Relaxed structures: Fe3GaC

In Fe3GaC, the spins of the Fe atoms were started parallel, alternating in sign from one plane of Fe to the next, or absent. Indices refer to the conventional cell of the ordered crystal (Pm-3m). The atoms, the lattice and the sizes of the moments relaxed in each state.

Fe3GaC (Pm-3m), spins ferromagnetic, relaxed in PBEsol (VASP):
{"group": "Pm-3m", "cell": {"a": 3.719}, "sites": [["C", "1b", 0.5, 0.5, 0.5], ["Fe", "3c", 0, 0.5, 0.5], ["Ga", "1a", 0, 0, 0]]}

Fe3GaC (started in Pm-3m), spins alternating (111) planes, relaxed in PBEsol (VASP):
{"group": "R-3m", "cell": {"a": 5.223, "c": 6.55}, "sites": [["C", "3b", 0, 0, 0.5], ["Fe", "9e", 0, 0.5, 0], ["Ga", "3a", 0, 0, 0]]}

Fe3GaC (Pm-3m), no spin, relaxed in PBEsol (VASP):
{"group": "Pm-3m", "cell": {"a": 3.699}, "sites": [["C", "1b", 0.5, 0.5, 0.5], ["Fe", "3c", 0, 0.5, 0.5], ["Ga", "1a", 0, 0, 0]]}
